Crystal record: Hf5S6Te4 (P3m1)

The starting structure is that of HfS2 (P-3m1), with 2/5 of the S replaced by Te in one ordered arrangement.

How was it computed?
r2SCAN+D3(BJ): meta-GGA DFT (VASP), gave the structure
rev-vdW-DF2: plane-wave DFT (VASP), relaxed for itself
LDA: plane-wave DFT (GPAW), at the r2SCAN+D3(BJ) geometry

Computing times, on virtual CPUs of a shared Intel Xeon server
Method | k-points | One run
r2SCAN+D3(BJ) (VASP) | 11×11×1 | not given
r2SCAN+D3(BJ) (GPAW) | 11×11×1 | 3.7 min on 8 CPUs
rev-vdW-DF2 (VASP) | 11×11×1 | not given
LDA (GPAW) | 11×11×1 | 9.7 min on 2 CPUs
mBEEF (VASP) | 11×11×1 | not given
r2SCAN+rVV10 (VASP) | 11×11×1 | not given
One run is the wall time to compute the 15-atom cell from scratch, at fixed geometry with those k-points, plus any analysis of its bands, orbitals and charges, which differs between methods.

The formation energy's elemental references include the S8 molecule. The density of states is a broadened average over interpolated bands, and can be 20% or more from the value at the Fermi level itself.

What does the calculation predict?
Method | Formation energy (eV/atom) | Volume per atom (Å³) | Density of states within 0.4 eV of E_F (states/eV per atom)
r2SCAN+D3(BJ) | −1.507 | 25.46 | 0.21
rev-vdW-DF2 | −1.348 | 25.09 | 0.27
LDA | n/a | n/a | 0.27

It has no band gap in r2SCAN+D3(BJ), and the states at the Fermi level are mainly Hf d.

Where are the atoms?
The crystal is trigonal (P3m1). Its primitive cell in POSCAR format:
Hf5S6Te4
1.0
1.8747 -3.247 0
1.8747 3.247 0
0 0 31.367
S Te Hf
6 4 5
Direct
0.6667 0.3333 0.1505
0.6667 0.3333 0.5586
0.3333 0.6667 0.4625
0.6667 0.3333 0.7425
0.3333 0.6667 0.6463
0.6667 0.3333 0.9465
0.3333 0.6667 0.0483
0.6667 0.3333 0.3609
0.3333 0.6667 0.2522
0.3333 0.6667 0.8441
0 0 0.9882
0 0 0.1921
0 0 0.4211
0 0 0.6024
0 0 0.7839